Relaxed structures: CaZnGa3

The outermost plane of Ca on both faces of a (100) film of CaZnGa3 was replaced by Mg, Sr or Eu. The film has 20 atoms in its cell. They relaxed, at the in-plane lattice that an earlier step gave it.

A (100) film of CaZnGa3, about 8 Å thick, relaxed in PBEsol:
20
Lattice="10.9876 0 0 0 4.1351 0 0 0 19.2017" pbc="T T F"
Zn 1.221 2.068 6.319
Ga 9.702 2.068 6.269
Ga 2.802 0 6.366
Ga 8.155 0 6.418
Ca 5.555 2.068 6.578
Ga 2.672 2.068 8.45
Ga 4.265 0 8.537
Ca 10.982 0 8.51
Ga 8.29 2.068 8.474
Zn 6.758 0 8.595
Zn 1.264 2.068 10.607
Ga 2.796 0 10.727
Ca 5.488 2.068 10.692
Ga 9.758 2.068 10.665
Ga 8.166 0 10.752
Ca 0.061 0 12.623
Ga 2.661 2.068 12.784
Ga 8.296 2.068 12.836
Ga 4.209 0 12.933
Zn 6.715 0 12.883

A (100) film of CaZnGa3, about 8 Å thick, relaxed in r2SCAN:
20
Lattice="10.9876 0 0 0 4.1351 0 0 0 19.2017" pbc="T T F"
Ga 9.694 2.068 6.249
Zn 1.218 2.068 6.284
Ga 2.812 0 6.369
Ga 8.167 0 6.424
Ca 5.556 2.068 6.538
Ga 2.668 2.068 8.425
Ga 4.254 0 8.538
Ca 10.986 0 8.496
Ga 8.29 2.068 8.451
Zn 6.757 0 8.598
Zn 1.263 2.068 10.604
Ca 5.492 2.068 10.706
Ga 9.748 2.068 10.663
Ga 2.796 0 10.75
Ga 8.162 0 10.777
Ca 0.062 0 12.664
Ga 2.673 2.068 12.778
Ga 8.305 2.068 12.833
Zn 6.712 0 12.918
Ga 4.2 0 12.953

A (100) film of CaZnGa3, about 8 Å thick, with Mg for the outermost Ca, relaxed in PBEsol:
20
Lattice="10.9876 0 0 0 4.1351 0 0 0 19.6636" pbc="T T F"
Zn 1.084 2.068 6.534
Ga 2.566 0 6.588
Ga 9.617 2.068 6.58
Ga 8.126 0 6.664
Mg 5.992 2.068 7.18
Ga 4.328 0 8.523
Ga 2.687 2.068 8.559
Ca 10.841 0 8.826
Zn 6.804 0 8.899
Ga 8.356 2.068 8.913
Ga 2.862 0 10.75
Zn 1.311 2.068 10.765
Ca 5.347 2.068 10.838
Ga 8.181 0 11.105
Ga 9.822 2.068 11.14
Mg 0.498 0 12.484
Ga 2.633 2.068 12.999
Ga 4.123 0 13.084
Zn 6.577 0 13.13
Ga 8.06 2.068 13.076

A (100) film of CaZnGa3, about 8 Å thick, with Mg for the outermost Ca, relaxed in r2SCAN:
20
Lattice="10.9876 0 0 0 4.1351 0 0 0 19.6636" pbc="T T F"
Zn 1.085 2.068 6.5
Ga 2.573 0 6.597
Ga 9.612 2.068 6.552
Ga 8.128 0 6.654
Mg 6.003 2.068 7.19
Ga 4.314 0 8.545
Ga 2.686 2.068 8.538
Ca 10.847 0 8.799
Zn 6.801 0 8.89
Ga 8.352 2.068 8.883
Ga 2.859 0 10.78
Zn 1.307 2.068 10.774
Ca 5.353 2.068 10.864
Ga 8.179 0 11.126
Ga 9.808 2.068 11.119
Mg 0.509 0 12.473
Ga 2.634 2.068 13.01
Ga 4.118 0 13.112
Ga 8.067 2.068 13.067
Zn 6.579 0 13.164

A (100) film of CaZnGa3, about 8 Å thick, with Sr for the outermost Ca, relaxed in PBEsol:
20
Lattice="10.9876 0 0 0 4.1351 0 0 0 19.6636" pbc="T T F"
Ga 9.722 2.068 6.503
Ga 2.767 0 6.605
Zn 1.221 2.068 6.556
Sr 5.532 2.068 6.564
Ga 8.204 0 6.652
Ga 2.652 2.068 8.698
Ga 8.304 2.068 8.707
Ga 4.257 0 8.759
Zn 6.755 0 8.801
Ca 10.986 0 8.759
Zn 1.261 2.068 10.863
Ca 5.492 2.068 10.904
Ga 9.751 2.068 10.905
Ga 2.81 0 10.957
Ga 8.146 0 10.966
Ga 2.711 2.068 13.012
Sr 0.039 0 13.1
Zn 6.715 0 13.107
Ga 8.261 2.068 13.058
Ga 4.228 0 13.161

A (100) film of CaZnGa3, about 8 Å thick, with Sr for the outermost Ca, relaxed in r2SCAN:
20
Lattice="10.9876 0 0 0 4.1351 0 0 0 19.6636" pbc="T T F"
Zn 1.216 2.068 6.518
Sr 5.537 2.068 6.52
Ga 9.713 2.068 6.478
Ga 2.77 0 6.612
Ga 8.221 0 6.663
Ca 0.001 0 8.749
Ga 2.645 2.068 8.671
Ga 8.309 2.068 8.685
Ga 4.245 0 8.759
Zn 6.756 0 8.808
Zn 1.262 2.068 10.856
Ca 5.495 2.068 10.915
Ga 9.739 2.068 10.904
Ga 2.815 0 10.978
Ga 8.139 0 10.993
Ga 2.727 2.068 13
Sr 0.043 0 13.144
Zn 6.71 0 13.146
Ga 8.264 2.068 13.052
Ga 4.219 0 13.186

A (100) film of CaZnGa3, about 8 Å thick, with Eu for the outermost Ca, spin-polarized, relaxed in PBEsol:
20
Lattice="10.9876 0 0 0 4.1351 0 0 0 19.6636" pbc="T T F"
Ga 9.685 2.068 6.526
Ga 2.83 0 6.591
Ga 8.134 0 6.644
Zn 1.221 2.068 6.57
Eu 5.551 2.068 6.757
Ca 10.982 0 8.718
Ga 2.693 2.068 8.677
Ga 8.272 2.068 8.722
Ga 4.274 0 8.786
Zn 6.76 0 8.853
Zn 1.267 2.068 10.811
Ga 2.778 0 10.941
Ca 5.488 2.068 10.945
Ga 9.768 2.068 10.877
Ga 8.186 0 10.987
Eu 0.057 0 12.906
Ga 2.64 2.068 13.02
Ga 4.192 0 13.138
Zn 6.715 0 13.093
Ga 8.323 2.068 13.073

A (100) film of CaZnGa3, about 8 Å thick, with Eu for the outermost Ca, spin-polarized, relaxed in r2SCAN:
20
Lattice="10.9876 0 0 0 4.1351 0 0 0 19.6636" pbc="T T F"
Zn 1.214 2.068 6.54
Ga 9.691 2.068 6.503
Ga 2.797 0 6.612
Ga 8.185 0 6.665
Eu 5.551 2.068 6.66
Ca 10.983 0 8.729
Ga 2.681 2.068 8.667
Ga 8.281 2.068 8.705
Ga 4.263 0 8.769
Zn 6.756 0 8.831
Zn 1.262 2.068 10.833
Ca 5.489 2.068 10.935
Ga 9.756 2.068 10.895
Ga 2.788 0 10.959
Ga 8.175 0 10.997
Eu 0.057 0 13.004
Ga 2.691 2.068 12.998
Zn 6.708 0 13.124
Ga 8.291 2.068 13.052
Ga 4.197 0 13.161
